KCo2SbAs (I4mm)

The starting structure is that of KFe2As2 (I4/mmm), with half of the As replaced by Sb and Fe replaced by Co in one ordered arrangement.

GPAW relaxed the cell in PBEsol, with GPAW's PBE PAW data sets, plane waves to 650 eV, Gaussian smearing of 0.1 eV. A copy was also relaxed with the machine-learned potential SevenNet-0.

Computing times, on virtual CPUs of a shared server
Method | k-points | One run
PBEsol (GPAW) | 10×10×10 | 11 min on 2 CPUs
SevenNet-0 | n/a | under 1 s on 1 CPU
One run is the wall time to compute the 5-atom cell from scratch, at fixed geometry with those k-points, plus any analysis of its bands, orbitals and charges, which differs between methods.

The density of states is a broadened average over interpolated bands, and can be 20% or more from the value at the Fermi level itself. The properties listed below are for a state with no moment on Co.

Tetragonal, I4mm (No. 107), with a = 3.791 Å, c = 14.276 Å
K 2a (0, 0, 0.0152)
Co 4b (0, 1/2, 0.2406)
As 2a (0, 0, 0.6523)
Sb 2a (0, 0, 0.3514)

Property | PBEsol | SevenNet-0
Formation energy (eV/atom) | −0.281 | −0.303
Volume per atom (Å³) | 20.51 | 21.66
Bulk modulus (GPa) | n/a | 40
Density of states at E_F (states/eV per atom) | 0.44 | n/a
Highest phonon at Γ (cm⁻¹) | 317 | 267

It has no band gap in PBEsol, and the states at the Fermi level are mainly Co d.

At 0 K, PBEsol finds no imaginary vibration at the zone centre.